Crystal record: Ga2GeTe (Aem2)

Ga2GeTe was built from Ga2GeTe (I-42d) by rearranging the Ge and Te atoms into a pattern of space group C2.

We optimised the atoms and lattice with plane-wave r2SCAN in VASP, keeping the symmetry. We then ran the hybrid HSE06 (VASP) on the result. For comparison we relaxed it with PBEsol (GPAW).

Computing times, on virtual CPUs of a shared Intel Xeon server
Method | k-points | One run
r2SCAN (VASP) | 5×5×4 | not given
r2SCAN (GPAW) | 5×5×4 | 10 min on 8 CPUs
PBEsol (GPAW) | 5×5×4 | 2.6 min on 4 CPUs
TASK (GPAW) | 5×5×4 | 6.2 min on 4 CPUs
HSE06 (VASP) | 3×3×2 | not given
One run is the wall time to compute the 16-atom cell from scratch, at fixed geometry with those k-points, plus any analysis of its bands, orbitals and charges, which differs between methods.

Spin-orbit coupling is left out of the properties listed below, though the crystal holds Te.

{"space_group": "Aem2 (No. 39)", "abc_angstrom": [8.466, 8.435, 11.918], "angles": [90, 90, 90], "sites": [["Ga", "8d", 0.2193, 0.0229, 0.3748], ["Ga", "4c", 0.0242, 0.25, 0.1093], ["Ga", "4c", 0.4811, 0.25, 0.1398], ["Ge", "4c", 0.2406, 0.25, 0.2488], ["Ge", "4a", 0, 0, 0.0066], ["Te", "4b", 0.5, 0, 0.4963], ["Te", "4c", 0.2421, 0.25, 0.7497]]}

At 0 K, the machine-learned potential MACE-MPA-0 finds no imaginary vibration at the zone centre. In r2SCAN another ordering, of space group Fdd2, lies 21 meV/atom lower.

Band gap (eV): r2SCAN gives 0.31, HSE06 gives 0.67, PBEsol gives 0.00
Formation energy (eV/atom): r2SCAN gives −0.222, PBEsol gives −0.142
Volume per atom (Å³): r2SCAN gives 26.60, PBEsol gives 26.54
Harmonic-mean electron mass (m_e): r2SCAN gives 0.035

In r2SCAN the gap is nearly direct in this ordered cell; the valence edge is mainly Ge p and Ga p; the conduction edge is mainly Ga s and Ge s.